Relaxed structures: BaZn2AlSn

Films of BaZn2AlSn with (100) faces were cut to different thicknesses. Each has the bulk's composition, and bare surfaces. The in-plane lattice was held at the bulk's, and all atoms relaxed.

BaZn2AlSn (I4mm), relaxed in r2SCAN+D3(BJ)+SOC:
{"group": "I4mm", "cell": {"a": 4.602, "c": 11.148}, "sites": [["Al", "2a", 0, 0, 0.3756], ["Ba", "2a", 0, 0, 0.9996], ["Sn", "2a", 0, 0, 0.6255], ["Zn", "4b", 0, 0.5, 0.263]]}

The (100) surface of BaZn2AlSn (I4mm), 4.6 Å film, relaxed in r2SCAN:
10
Lattice="11.2317 0 0 0 4.6345 0 0 0 15.2914" pbc="T T F"
Sn 1.38 2.317 6.329
Ba 5.677 2.317 6.402
Al 9.869 2.317 6.495
Zn 2.841 0 6.69
Zn 8.612 0 6.742
Zn 2.996 2.317 8.55
Zn 8.456 2.317 8.602
Al 4.254 0 8.796
Ba 0.061 0 8.89
Sn 6.996 0 8.963

The (100) surface of BaZn2AlSn (I4mm), 4.6 Å film, relaxed in PBEsol:
10
Lattice="11.0807 0 0 0 4.584 0 0 0 15.2914" pbc="T T F"
Sn 1.372 2.292 6.284
Ba 5.612 2.292 6.454
Al 9.721 2.292 6.487
Zn 2.826 0 6.664
Zn 8.466 0 6.757
Zn 2.926 2.292 8.535
Zn 8.367 2.292 8.628
Ba 0.072 0 8.837
Al 4.18 0 8.804
Sn 6.912 0 9.007

The (100) surface of BaZn2AlSn (I4mm), 4.6 Å film, relaxed in r2SCAN+D3(BJ)+SOC:
10
Lattice="11.1473 0 0 0 4.602 0 0 0 15.2914" pbc="T T F"
Sn 1.373 2.301 6.299
Ba 5.642 2.301 6.388
Al 9.789 2.301 6.48
Zn 2.826 0 6.692
Zn 8.535 0 6.754
Zn 2.961 2.301 8.538
Zn 8.4 2.301 8.599
Al 4.215 0 8.812
Ba 0.069 0 8.903
Sn 6.947 0 8.993

The (100) surface of BaZn2AlSn (I4mm), 6.9 Å film, relaxed in r2SCAN:
15
Lattice="11.2317 0 0 0 4.6345 0 0 0 17.5828" pbc="T T F"
Sn 1.46 2.317 6.251
Ba 5.564 2.317 6.427
Al 9.862 2.317 6.409
Zn 8.72 0 6.523
Zn 2.756 0 6.651
Ba 0.08 0 8.791
Al 4.233 0 8.791
Sn 7.03 0 8.791
Zn 2.829 2.317 8.791
Zn 8.623 2.317 8.791
Zn 2.756 0 10.931
Zn 8.72 0 11.06
Ba 5.564 2.317 11.156
Al 9.862 2.317 11.174
Sn 1.46 2.317 11.332

The (100) surface of BaZn2AlSn (I4mm), 6.9 Å film, relaxed in PBEsol:
15
Lattice="11.0807 0 0 0 4.584 0 0 0 17.5828" pbc="T T F"
Sn 1.449 2.292 6.269
Al 9.733 2.292 6.437
Zn 8.571 0 6.537
Ba 5.484 2.292 6.455
Zn 2.75 0 6.646
Ba 0.08 0 8.791
Al 4.17 0 8.791
Sn 6.934 0 8.791
Zn 2.792 2.292 8.791
Zn 8.505 2.292 8.791
Zn 2.75 0 10.937
Zn 8.571 0 11.046
Ba 5.484 2.292 11.128
Al 9.733 2.292 11.146
Sn 1.449 2.292 11.314

The (100) surface of BaZn2AlSn (I4mm), 6.9 Å film, relaxed in r2SCAN+D3(BJ)+SOC:
15
Lattice="11.1473 0 0 0 4.602 0 0 0 17.5828" pbc="T T F"
Sn 1.446 2.301 6.258
Ba 5.538 2.301 6.414
Al 9.78 2.301 6.406
Zn 8.635 0 6.522
Zn 2.747 0 6.658
Ba 0.072 0 8.791
Al 4.208 0 8.791
Sn 6.977 0 8.791
Zn 2.812 2.301 8.791
Zn 8.561 2.301 8.791
Zn 2.747 0 10.924
Zn 8.635 0 11.061
Ba 5.538 2.301 11.169
Al 9.78 2.301 11.177
Sn 1.446 2.301 11.325

The (100) surface of BaZn2AlSn (I4mm), 9.2 Å film, relaxed in r2SCAN:
20
Lattice="11.2317 0 0 0 4.6345 0 0 0 19.8742" pbc="T T F"
Sn 1.455 2.317 6.333
Ba 5.551 2.317 6.34
Zn 8.689 0 6.42
Al 9.843 2.317 6.425
Zn 2.782 0 6.587
Sn 7.043 0 8.615
Al 4.22 0 8.715
Ba 0.05 0 8.83
Zn 2.881 2.317 8.78
Zn 8.629 2.317 8.801
Ba 5.666 2.317 11.044
Zn 3.013 0 11.073
Zn 8.497 0 11.094
Al 9.835 2.317 11.16
Sn 1.427 2.317 11.259
Zn 8.398 2.317 13.287
Al 4.227 0 13.45
Sn 7.07 0 13.541
Ba 11.167 0 13.535
Zn 3.073 2.317 13.454

The (100) surface of BaZn2AlSn (I4mm), 9.2 Å film, relaxed in PBEsol:
20
Lattice="11.0807 0 0 0 4.584 0 0 0 19.8742" pbc="T T F"
Sn 1.431 2.292 6.344
Zn 8.536 0 6.422
Ba 5.503 2.292 6.393
Al 9.691 2.292 6.451
Zn 2.765 0 6.613
Al 4.175 0 8.738
Sn 6.963 0 8.653
Ba 0.039 0 8.83
Zn 2.841 2.292 8.769
Zn 8.51 2.292 8.821
Ba 5.579 2.292 11.044
Zn 2.97 0 11.053
Zn 8.382 0 11.105
Al 9.716 2.292 11.136
Sn 1.423 2.292 11.221
Zn 8.305 2.292 13.261
Al 4.151 0 13.423
Sn 6.972 0 13.53
Ba 11.043 0 13.481
Zn 2.996 2.292 13.452

The (100) surface of BaZn2AlSn (I4mm), 9.2 Å film, relaxed in r2SCAN+D3(BJ)+SOC:
20
Lattice="11.1473 0 0 0 4.602 0 0 0 19.8742" pbc="T T F"
Sn 1.436 2.301 6.328
Ba 5.539 2.301 6.338
Zn 8.6 0 6.432
Al 9.755 2.301 6.429
Zn 2.771 0 6.604
Sn 6.993 0 8.641
Al 4.197 0 8.721
Ba 0.044 0 8.827
Zn 2.86 2.301 8.765
Zn 8.563 2.301 8.813
Ba 5.618 2.301 11.047
Zn 2.989 0 11.062
Zn 8.434 0 11.109
Sn 1.419 2.301 11.233
Al 9.771 2.301 11.153
Zn 8.344 2.301 13.27
Al 4.182 0 13.445
Zn 3.026 2.301 13.442
Sn 7.009 0 13.546
Ba 11.113 0 13.537

The (100) surface of BaZn2AlSn (I4mm), 11.5 Å film, relaxed in r2SCAN:
25
Lattice="11.2317 0 0 0 4.6345 0 0 0 22.1656" pbc="T T F"
Sn 1.448 2.317 6.262
Ba 5.555 2.317 6.383
Al 9.849 2.317 6.383
Zn 8.689 0 6.469
Zn 2.774 0 6.637
Sn 7.033 0 8.685
Zn 2.892 2.317 8.72
Zn 8.607 2.317 8.745
Ba 0.04 0 8.768
Al 4.243 0 8.754
Zn 2.966 0 11.083
Zn 8.555 0 11.083
Sn 1.429 2.317 11.083
Ba 5.633 2.317 11.083
Al 9.822 2.317 11.083
Ba 0.04 0 13.398
Al 4.243 0 13.411
Zn 2.892 2.317 13.446
Zn 8.607 2.317 13.42
Sn 7.033 0 13.481
Zn 2.774 0 15.529
Zn 8.689 0 15.696
Ba 5.555 2.317 15.782
Al 9.849 2.317 15.782
Sn 1.448 2.317 15.904

The (100) surface of BaZn2AlSn (I4mm), 11.5 Å film, relaxed in PBEsol:
25
Lattice="11.0807 0 0 0 4.584 0 0 0 22.1656" pbc="T T F"
Sn 1.432 2.292 6.296
Ba 5.497 2.292 6.446
Al 9.704 2.292 6.43
Zn 8.539 0 6.495
Zn 2.761 0 6.666
Sn 6.945 0 8.726
Zn 2.85 2.292 8.732
Ba 0.033 0 8.781
Al 4.187 0 8.789
Zn 8.492 2.292 8.778
Zn 2.918 0 11.083
Zn 8.449 0 11.083
Sn 1.411 2.292 11.083
Ba 5.545 2.292 11.083
Al 9.704 2.292 11.083
Ba 0.033 0 13.384
Al 4.187 0 13.377
Sn 6.945 0 13.439
Zn 2.85 2.292 13.434
Zn 8.492 2.292 13.388
Zn 2.761 0 15.5
Zn 8.539 0 15.671
Ba 5.497 2.292 15.719
Al 9.704 2.292 15.736
Sn 1.432 2.292 15.87

The (100) surface of BaZn2AlSn (I4mm), 11.5 Å film, relaxed in r2SCAN+D3(BJ)+SOC:
25
Lattice="11.1473 0 0 0 4.602 0 0 0 22.1656" pbc="T T F"
Sn 1.432 2.301 6.271
Ba 5.531 2.301 6.388
Al 9.765 2.301 6.396
Zn 8.605 0 6.486
Zn 2.76 0 6.659
Sn 6.979 0 8.703
Zn 2.872 2.301 8.723
Ba 0.038 0 8.776
Al 4.215 0 8.768
Zn 8.543 2.301 8.762
Zn 2.944 0 11.083
Zn 8.495 0 11.083
Sn 1.419 2.301 11.083
Ba 5.59 2.301 11.083
Al 9.756 2.301 11.083
Ba 0.038 0 13.389
Al 4.215 0 13.397
Zn 2.872 2.301 13.443
Zn 8.543 2.301 13.404
Sn 6.979 0 13.462
Zn 2.76 0 15.507
Zn 8.605 0 15.68
Ba 5.531 2.301 15.778
Al 9.765 2.301 15.769
Sn 1.432 2.301 15.895
